Tetragonal CuAuZnSnSe4 from first principles

This crystal was derived from Cu2ZnGeS4 (I-4) by replacing 50% of the Cu by Au in an ordered pattern, then replacing S by Se, then replacing Ge by Sn.

Method
Structure relaxed by r2SCAN in our DFT code. Relaxed separately: the hybrid HSE06 (our DFT code), PBEsol (our DFT code) and the machine-learned potential PET-MAD-S 1.6.

Computing times, on virtual CPUs of a shared AMD EPYC server
Method | k-points | One run
r2SCAN (our DFT code) | 9×9×9 | 3.2 min on 2 CPUs
PBEsol (our DFT code) | 9×9×9 | 3 min on 1 CPU
TPSSh (VASP) | 3×3×3 | not given
HSE06 (our DFT code) | 9×9×9 | 1.8 min on 16 CPUs
PET-MAD-S 1.6 | n/a | under 1 s on 1 CPU
One run is the wall time to compute the 8-atom cell from scratch, at fixed geometry with those k-points, plus any analysis of its bands, orbitals and charges, which differs between methods. Semilocal runs correct the energies, forces and stresses of TPSSh (VASP) for a coarse k-mesh, and a single run's time leaves them out.

Structure
data_CuAuZnSnSe4
_symmetry_space_group_name_H-M 'I-4'
_symmetry_Int_Tables_number 82
_cell_length_a 5.809
_cell_length_b 5.809
_cell_length_c 11.608
_cell_angle_alpha 90
_cell_angle_beta 90
_cell_angle_gamma 90
loop_
_atom_site_label
_atom_site_fract_x
_atom_site_fract_y
_atom_site_fract_z
Se1 0.2732 0.2474 0.1265
Au1 0 0 0
Cu1 0.5 0 0.25
Zn1 0 0 0.5
Sn1 0 0.5 0.25

Zn has 4 Se at 2.46 Å; Cu has 4 Se at 2.42 Å; Sn has 4 Se at 2.59 Å.

Properties
Property | r2SCAN | HSE06 | PBEsol | PET-MAD-S 1.6
Band gap (eV) | 0.00 | 0.45 | 0.00 | n/a
Formation energy (eV/atom) | −0.378 | −0.422 | −0.283 | −0.374
Volume per atom (Å³) | 24.48 | 24.75 | 23.99 | 24.48
Harmonic-mean electron mass (m_e) | n/a | 0.054 | n/a | n/a
Harmonic-mean hole mass (m_e) | n/a | 0.18 | n/a | n/a
Highest TO phonon at Γ (cm⁻¹) | 215 | n/a | 216 | 214

It has no band gap in r2SCAN. r2SCAN+SOC in our DFT code has no result, as its electronic state failed the program's own checks.

Stability
At 0 K, r2SCAN finds no imaginary vibration at the zone centre, though PET-MAD-S 1.6 finds a vibration that is very soft or unstable.